Relaxed structures: MgInNO

In MgInNO, every Mg atom was replaced by Mn, Cu or Hg. Each began in the structure of MgInNO, and the atoms and the lattice relaxed within its symmetry.

MgInNO (Pmc21), relaxed in r2SCANh:
{"group": "Pmc2_1", "cell": {"a": 3.46, "b": 5.881, "c": 5.426}, "sites": [["In", "2b", 0.5, 0.341, 0.5107], ["Mg", "2a", 0, 0.1634, 0.0067], ["N", "2b", 0.5, 0.3174, 0.897], ["O", "2a", 0, 0.1572, 0.3795]]}

MnInNO (Pmc21), spin-polarized, not the ground state, relaxed in PBEsol:
{"group": "Pmc2_1", "cell": {"a": 3.397, "b": 5.97, "c": 5.603}, "sites": [["In", "2b", 0.5, 0.3396, 0.5158], ["Mn", "2a", 0, 0.1704, 0.0038], ["N", "2b", 0.5, 0.3198, 0.8965], ["O", "2a", 0, 0.1563, 0.3778]]}

MnInNO (Pmc21), spin-polarized, not the ground state, relaxed in HSE06:
{"group": "Pmc2_1", "cell": {"a": 3.489, "b": 5.981, "c": 5.592}, "sites": [["In", "2b", 0.5, 0.344, 0.5143], ["Mn", "2a", 0, 0.1683, 0.0032], ["N", "2b", 0.5, 0.3233, 0.8896], ["O", "2a", 0, 0.1686, 0.3868]]}

CuInNO (Pmc21), relaxed in PBEsol:
{"group": "Pmc2_1", "cell": {"a": 3.272, "b": 5.841, "c": 5.565}, "sites": [["Cu", "2a", 0, 0.186, 0.9996], ["In", "2b", 0.5, 0.3251, 0.5186], ["N", "2b", 0.5, 0.3245, 0.9027], ["O", "2a", 0, 0.1459, 0.373]]}

CuInNO (Pmc21), relaxed in HSE06:
{"group": "Pmc2_1", "cell": {"a": 3.179, "b": 6.071, "c": 5.655}, "sites": [["Cu", "2a", 0, 0.1816, 0.9923], ["In", "2b", 0.5, 0.3302, 0.5174], ["N", "2b", 0.5, 0.337, 0.8955], ["O", "2a", 0, 0.15, 0.3887]]}

HgInNO (Pmc21), relaxed in PBEsol:
{"group": "Pmc2_1", "cell": {"a": 3.745, "b": 6.068, "c": 5.801}, "sites": [["Hg", "2a", 0, 0.1921, 0.9849], ["In", "2b", 0.5, 0.3359, 0.513], ["N", "2b", 0.5, 0.3349, 0.8816], ["O", "2a", 0, 0.1946, 0.4145]]}

HgInNO (Pmc21), relaxed in r2SCANh:
{"group": "Pmc2_1", "cell": {"a": 3.746, "b": 6.075, "c": 5.807}, "sites": [["Hg", "2a", 0, 0.1907, 0.9825], ["In", "2b", 0.5, 0.3365, 0.5129], ["N", "2b", 0.5, 0.3359, 0.8804], ["O", "2a", 0, 0.1981, 0.4181]]}

HgInNO (Pmc21), relaxed in HSE06:
{"group": "Pmc2_1", "cell": {"a": 3.726, "b": 6.12, "c": 5.843}, "sites": [["Hg", "2a", 0, 0.1889, 0.9802], ["In", "2b", 0.5, 0.3391, 0.5145], ["N", "2b", 0.5, 0.3375, 0.8799], ["O", "2a", 0, 0.197, 0.4193]]}

MnInNO (Pmc21), held on the lattice of MgInNO, spin-polarized, relaxed in r2SCAN:
{"group": "Pmc2_1", "cell": {"a": 3.469, "b": 5.897, "c": 5.444}, "sites": [["In", "2b", 0.5, 0.3384, 0.5111], ["Mn", "2a", 0, 0.1707, 0.001], ["N", "2b", 0.5, 0.32, 0.8973], ["O", "2a", 0, 0.1628, 0.3845]]}

MnInNO (Pmc21), held on the lattice of MgInNO, spin-polarized, relaxed in PBEsol:
{"group": "Pmc2_1", "cell": {"a": 3.465, "b": 5.895, "c": 5.455}, "sites": [["In", "2b", 0.5, 0.3352, 0.5123], ["Mn", "2a", 0, 0.1742, 0.9998], ["N", "2b", 0.5, 0.3183, 0.9018], ["O", "2a", 0, 0.1565, 0.38]]}

MnInNO (Pmc21), held on the lattice of MgInNO, spin-polarized, relaxed in HSE06:
{"group": "Pmc2_1", "cell": {"a": 3.463, "b": 5.889, "c": 5.443}, "sites": [["In", "2b", 0.5, 0.3417, 0.5115], ["Mn", "2a", 0, 0.1685, 0.0019], ["N", "2b", 0.5, 0.3215, 0.8934], ["O", "2a", 0, 0.1674, 0.3871]]}
